Relaxed structures: BeCdGeS3O

Biaxial strain was applied to BeCdGeS3O in the (010) plane. Positive strain is tensile. Indices refer to the conventional cell of the ordered crystal (P1). The atoms and the rest of the lattice relaxed, so that the only stress is the imposed one.

BeCdGeS3O (P1), -2% biaxial strain in the (010) plane, relaxed in r2SCAN:
7
Lattice="2.9455 2.3994 -4.7985 -2.4156 5.1247 0.0723 2.1987 -2.3869 4.8244" pbc="T T T"
S 1.542 5.453 -2.159
S -0.953 3.307 -0.546
Cd 0.053 0.24 -0.037
O 1.154 1.817 1.151
Be 0.195 3.053 1.229
S 3.604 -0.348 1.888
Ge 2.35 1.378 2.399

BeCdGeS3O (P1), -2% biaxial strain in the (010) plane, relaxed in PBEsol:
7
Lattice="2.9154 2.4105 -4.7736 -2.407 5.1073 0.0415 2.1831 -2.411 4.7971" pbc="T T T"
S 1.514 5.48 -2.176
S -0.974 3.293 -0.552
Cd 0.025 0.213 -0.043
O 1.141 1.793 1.094
Be 0.192 3.039 1.194
S 3.614 -0.379 1.914
Ge 2.323 1.35 2.366

BeCdGeS3O (P1), -1% biaxial strain in the (010) plane, relaxed in r2SCAN:
7
Lattice="2.9879 2.4477 -4.7765 -2.4401 5.1773 0.0553 2.2088 -2.4348 4.7903" pbc="T T T"
S 1.562 5.516 -2.169
S -0.952 3.359 -0.563
Cd 0.056 0.218 -0.018
O 1.159 1.835 1.127
Be 0.197 3.074 1.204
S 3.622 -0.356 1.87
Ge 2.373 1.39 2.359

BeCdGeS3O (P1), -1% biaxial strain in the (010) plane, relaxed in PBEsol:
7
Lattice="2.9573 2.4619 -4.7533 -2.4314 5.1598 0.0204 2.1933 -2.4622 4.7647" pbc="T T T"
S 1.533 5.545 -2.189
S -0.971 3.345 -0.572
Cd 0.029 0.191 -0.026
O 1.143 1.809 1.071
Be 0.193 3.059 1.169
S 3.632 -0.388 1.894
Ge 2.348 1.36 2.325

BeCdGeS3O (P1), +1% biaxial strain in the (010) plane, relaxed in r2SCAN:
7
Lattice="3.0707 2.545 -4.7389 -2.4894 5.2816 0.0161 2.231 -2.5321 4.7285" pbc="T T T"
S 1.604 5.637 -2.198
S -0.948 3.464 -0.599
Cd 0.056 0.177 0.019
O 1.168 1.869 1.078
Be 0.203 3.114 1.152
S 3.66 -0.371 1.836
Ge 2.419 1.413 2.281

BeCdGeS3O (P1), +1% biaxial strain in the (010) plane, relaxed in PBEsol:
7
Lattice="3.0375 2.5606 -4.715 -2.4805 5.2641 -0.0225 2.2172 -2.5609 4.7042" pbc="T T T"
S 1.572 5.668 -2.217
S -0.967 3.447 -0.611
Cd 0.035 0.152 0.007
O 1.15 1.842 1.026
Be 0.198 3.099 1.118
S 3.668 -0.404 1.855
Ge 2.396 1.382 2.246

BeCdGeS3O (P1), +2% biaxial strain in the (010) plane, relaxed in r2SCAN:
7
Lattice="3.1105 2.5938 -4.7201 -2.5141 5.3336 -0.0047 2.2437 -2.5808 4.6992" pbc="T T T"
S 1.624 5.695 -2.211
S -0.948 3.515 -0.617
Cd 0.057 0.158 0.038
O 1.174 1.886 1.054
Be 0.207 3.134 1.125
S 3.679 -0.378 1.82
Ge 2.442 1.424 2.242

BeCdGeS3O (P1), +2% biaxial strain in the (010) plane, relaxed in PBEsol:
7
Lattice="3.0768 2.6119 -4.6972 -2.5051 5.316 -0.0468 2.2299 -2.6121 4.676" pbc="T T T"
S 1.592 5.729 -2.233
S -0.966 3.498 -0.631
Cd 0.037 0.134 0.024
O 1.155 1.858 1.002
Be 0.201 3.118 1.09
S 3.686 -0.411 1.837
Ge 2.419 1.392 2.207

BeCdGeS3O (P1), +2% biaxial strain in the (010) plane, other dimensions held, relaxed in r2SCAN:
7
Lattice="3.09 2.5467 -4.7565 -2.514 5.3341 0.0369 2.2642 -2.5336 4.7583" pbc="T T T"
S 1.619 5.661 -2.189
S -0.943 3.511 -0.583
Cd 0.062 0.18 0.024
O 1.179 1.895 1.114
Be 0.21 3.143 1.179
S 3.678 -0.359 1.84
Ge 2.447 1.441 2.307

BeCdGeS3O (P1), +2% biaxial strain in the (010) plane, other dimensions held, relaxed in PBEsol:
7
Lattice="3.0575 2.5609 -4.7335 -2.505 5.3162 -0.0001 2.2491 -2.5611 4.7336" pbc="T T T"
S 1.589 5.691 -2.206
S -0.963 3.494 -0.593
Cd 0.044 0.156 0.012
O 1.159 1.868 1.064
Be 0.203 3.128 1.146
S 3.684 -0.391 1.855
Ge 2.422 1.41 2.273
